Relaxed structures: TaGe2Sb

Biaxial strain was applied to TaGe2Sb in the (0001) plane. Positive strain is tensile. Indices refer to the conventional cell of the ordered crystal (R3m). The atoms and the rest of the lattice relaxed, so that the only stress is the imposed one.

TaGe2Sb (R3m), relaxed in r2SCAN+rVV10 (VASP):
{"group": "R3m", "cell": {"a": 3.716, "c": 20.678}, "sites": [["Ge", "3a", 0, 0, 0.0891], ["Ge", "3a", 0, 0, 0.689], ["Sb", "3a", 0, 0, 0.5248], ["Ta", "3a", 0, 0, 0.9471]]}

TaGe2Sb (R3m), relaxed in PBE (CP2K):
{"group": "R3m", "cell": {"a": 3.749, "c": 21.22}, "sites": [["Ge", "3a", 0, 0, 0.0887], ["Ge", "3a", 0, 0, 0.6878], ["Sb", "3a", 0, 0, 0.5266], ["Ta", "3a", 0, 0, 0.9469]]}

TaGe2Sb (R3m), +1% biaxial strain in the (0001) plane, relaxed in r2SCAN (VASP):
{"group": "R3m", "cell": {"a": 3.764, "c": 20.596}, "sites": [["Ge", "3a", 0, 0, 0.3114], ["Ge", "3a", 0, 0, 0.9118], ["Sb", "3a", 0, 0, 0.4741], ["Ta", "3a", 0, 0, 0.0527]]}

TaGe2Sb (R3m), +1% biaxial strain in the (0001) plane, relaxed in PBEsol (GPAW):
{"group": "R3m", "cell": {"a": 3.71, "c": 20.543}, "sites": [["Ge", "3a", 0, 0, 0.0901], ["Ge", "3a", 0, 0, 0.6886], ["Sb", "3a", 0, 0, 0.5242], ["Ta", "3a", 0, 0, 0.9471]]}

TaGe2Sb (R3m), +1% biaxial strain in the (0001) plane, relaxed in r2SCAN+rVV10 (VASP):
{"group": "R3m", "cell": {"a": 3.752, "c": 20.543}, "sites": [["Ge", "3a", 0, 0, 0.3114], ["Ge", "3a", 0, 0, 0.9112], ["Sb", "3a", 0, 0, 0.4748], ["Ta", "3a", 0, 0, 0.0527]]}

TaGe2Sb (R3m), +1% biaxial strain in the (0001) plane, relaxed in PBE (CP2K):
{"group": "R3m", "cell": {"a": 3.787, "c": 21.061}, "sites": [["Ge", "3a", 0, 0, 0.0884], ["Ge", "3a", 0, 0, 0.6875], ["Sb", "3a", 0, 0, 0.5271], ["Ta", "3a", 0, 0, 0.9471]]}

TaGe2Sb (R3m), +2% biaxial strain in the (0001) plane, relaxed in r2SCAN (VASP):
{"group": "R3m", "cell": {"a": 3.801, "c": 20.493}, "sites": [["Ge", "3a", 0, 0, 0.3118], ["Ge", "3a", 0, 0, 0.9122], ["Sb", "3a", 0, 0, 0.4734], ["Ta", "3a", 0, 0, 0.0526]]}

TaGe2Sb (R3m), +2% biaxial strain in the (0001) plane, relaxed in PBEsol (GPAW):
{"group": "R3m", "cell": {"a": 3.746, "c": 20.394}, "sites": [["Ge", "3a", 0, 0, 0.0898], ["Ge", "3a", 0, 0, 0.6884], ["Sb", "3a", 0, 0, 0.5245], ["Ta", "3a", 0, 0, 0.9473]]}

TaGe2Sb (R3m), +2% biaxial strain in the (0001) plane, relaxed in r2SCAN+rVV10 (VASP):
{"group": "R3m", "cell": {"a": 3.789, "c": 20.422}, "sites": [["Ge", "3a", 0, 0, 0.0886], ["Ge", "3a", 0, 0, 0.6882], ["Sb", "3a", 0, 0, 0.5257], ["Ta", "3a", 0, 0, 0.9475]]}

TaGe2Sb (R3m), +2% biaxial strain in the (0001) plane, relaxed in PBE (CP2K):
{"group": "R3m", "cell": {"a": 3.824, "c": 20.927}, "sites": [["Ge", "3a", 0, 0, 0.0881], ["Ge", "3a", 0, 0, 0.6871], ["Sb", "3a", 0, 0, 0.5276], ["Ta", "3a", 0, 0, 0.9472]]}

TaGe2Sb (R3m), +3% biaxial strain in the (0001) plane, relaxed in r2SCAN (VASP):
{"group": "R3m", "cell": {"a": 3.839, "c": 20.391}, "sites": [["Ge", "3a", 0, 0, 0.3123], ["Ge", "3a", 0, 0, 0.9125], ["Sb", "3a", 0, 0, 0.4727], ["Ta", "3a", 0, 0, 0.0524]]}

TaGe2Sb (R3m), +3% biaxial strain in the (0001) plane, relaxed in PBEsol (GPAW):
{"group": "R3m", "cell": {"a": 3.783, "c": 20.248}, "sites": [["Ge", "3a", 0, 0, 0.0897], ["Ge", "3a", 0, 0, 0.688], ["Sb", "3a", 0, 0, 0.5248], ["Ta", "3a", 0, 0, 0.9475]]}

TaGe2Sb (R3m), +3% biaxial strain in the (0001) plane, relaxed in r2SCAN+rVV10 (VASP):
{"group": "R3m", "cell": {"a": 3.827, "c": 20.307}, "sites": [["Ge", "3a", 0, 0, 0.0884], ["Ge", "3a", 0, 0, 0.6878], ["Sb", "3a", 0, 0, 0.5262], ["Ta", "3a", 0, 0, 0.9477]]}

TaGe2Sb (R3m), +3% biaxial strain in the (0001) plane, relaxed in PBE (CP2K):
{"group": "R3m", "cell": {"a": 3.862, "c": 20.807}, "sites": [["Ge", "3a", 0, 0, 0.0878], ["Ge", "3a", 0, 0, 0.6867], ["Sb", "3a", 0, 0, 0.5282], ["Ta", "3a", 0, 0, 0.9474]]}

TaGe2Sb (R3m), +3% biaxial strain in the (0001) plane, other dimensions held, relaxed in r2SCAN (VASP):
{"group": "R3m", "cell": {"a": 3.839, "c": 20.719}, "sites": [["Ge", "3a", 0, 0, 0.3125], ["Ge", "3a", 0, 0, 0.9137], ["Sb", "3a", 0, 0, 0.471], ["Ta", "3a", 0, 0, 0.0528]]}

TaGe2Sb (R3m), +3% biaxial strain in the (0001) plane, other dimensions held, relaxed in PBEsol (GPAW):
{"group": "R3m", "cell": {"a": 3.783, "c": 20.718}, "sites": [["Ge", "3a", 0, 0, 0.0887], ["Ge", "3a", 0, 0, 0.6876], ["Sb", "3a", 0, 0, 0.5266], ["Ta", "3a", 0, 0, 0.9472]]}

TaGe2Sb (R3m), +3% biaxial strain in the (0001) plane, other dimensions held, relaxed in r2SCAN+rVV10 (VASP):
{"group": "R3m", "cell": {"a": 3.827, "c": 20.68}, "sites": [["Ge", "3a", 0, 0, 0.0872], ["Ge", "3a", 0, 0, 0.6876], ["Sb", "3a", 0, 0, 0.5281], ["Ta", "3a", 0, 0, 0.9472]]}

TaGe2Sb (R3m), +3% biaxial strain in the (0001) plane, other dimensions held, relaxed in PBE (CP2K):
{"group": "R3m", "cell": {"a": 3.862, "c": 21.221}, "sites": [["Ge", "3a", 0, 0, 0.0865], ["Ge", "3a", 0, 0, 0.6864], ["Sb", "3a", 0, 0, 0.5302], ["Ta", "3a", 0, 0, 0.9469]]}
